Relaxed structures: HAlO2

Hydrostatic pressure was applied to HAlO2. The atoms and the lattice relaxed at each pressure.

HAlO2 (Pmn21), relaxed in SCAN (VASP):
{"group": "Pmn2_1", "cell": {"a": 2.825, "b": 4.202, "c": 4.694}, "sites": [["Al", "2a", 0, 0.7263, 0.9923], ["H", "2a", 0, 0.8009, 0.4761], ["O", "2a", 0, 0.5021, 0.6499], ["O", "2a", 0, 0.9987, 0.347]]}

HAlO2 (Pmn21), relaxed in PBE+D3 (SIESTA):
{"group": "Pmn2_1", "cell": {"a": 2.853, "b": 4.197, "c": 4.73}, "sites": [["Al", "2a", 0, 0.7336, 0.9925], ["H", "2a", 0, 0.7845, 0.4808], ["O", "2a", 0, 0.5077, 0.6448], ["O", "2a", 0, 0.9933, 0.3473]]}

HAlO2 (Pmn21), at 2.5 GPa, relaxed in PBE (VASP):
{"group": "Pmn2_1", "cell": {"a": 2.851, "b": 4.229, "c": 4.738}, "sites": [["Al", "2a", 0, 0.7273, 0.9921], ["H", "2a", 0, 0.7974, 0.4776], ["O", "2a", 0, 0.504, 0.6478], ["O", "2a", 0, 0.9977, 0.3479]]}

HAlO2 (Pmn21), at 2.5 GPa, relaxed in SCAN (VASP):
{"group": "Pmn2_1", "cell": {"a": 2.815, "b": 4.182, "c": 4.673}, "sites": [["Al", "2a", 0, 0.7278, 0.9926], ["H", "2a", 0, 0.7979, 0.4766], ["O", "2a", 0, 0.5028, 0.6496], ["O", "2a", 0, 0.9975, 0.3465]]}

HAlO2 (Pmn21), at 2.5 GPa, relaxed in PBE+D3 (SIESTA):
{"group": "Pmn2_1", "cell": {"a": 2.842, "b": 4.176, "c": 4.707}, "sites": [["Al", "2a", 0, 0.7357, 0.9925], ["H", "2a", 0, 0.7803, 0.4819], ["O", "2a", 0, 0.5085, 0.6442], ["O", "2a", 0, 0.9923, 0.3468]]}

HAlO2 (Pmn21), at 5 GPa, relaxed in PBE (VASP):
{"group": "Pmn2_1", "cell": {"a": 2.841, "b": 4.206, "c": 4.714}, "sites": [["Al", "2a", 0, 0.7294, 0.9923], ["H", "2a", 0, 0.7932, 0.4785], ["O", "2a", 0, 0.505, 0.6472], ["O", "2a", 0, 0.9962, 0.3473]]}

HAlO2 (Pmn21), at 5 GPa, relaxed in SCAN (VASP):
{"group": "Pmn2_1", "cell": {"a": 2.806, "b": 4.164, "c": 4.654}, "sites": [["Al", "2a", 0, 0.7291, 0.9928], ["H", "2a", 0, 0.7954, 0.4771], ["O", "2a", 0, 0.5034, 0.6494], ["O", "2a", 0, 0.9966, 0.3461]]}

HAlO2 (Pmn21), at 5 GPa, relaxed in PBE+D3 (SIESTA):
{"group": "Pmn2_1", "cell": {"a": 2.831, "b": 4.154, "c": 4.685}, "sites": [["Al", "2a", 0, 0.7391, 0.9924], ["H", "2a", 0, 0.773, 0.484], ["O", "2a", 0, 0.5097, 0.6429], ["O", "2a", 0, 0.9908, 0.3461]]}

HAlO2 (Pmn21), at 10 GPa, relaxed in SCAN (VASP):
{"group": "Pmn2_1", "cell": {"a": 2.787, "b": 4.132, "c": 4.62}, "sites": [["Al", "2a", 0, 0.7313, 0.9929], ["H", "2a", 0, 0.7911, 0.478], ["O", "2a", 0, 0.5043, 0.649], ["O", "2a", 0, 0.9952, 0.3454]]}

HAlO2 (Pmn21), at 10 GPa, relaxed in PBE+D3 (SIESTA):
{"group": "Pmn2_1", "cell": {"a": 2.809, "b": 4.119, "c": 4.648}, "sites": [["Al", "2a", 0, 0.7449, 0.9919], ["H", "2a", 0, 0.761, 0.4877], ["O", "2a", 0, 0.511, 0.6411], ["O", "2a", 0, 0.9892, 0.3446]]}
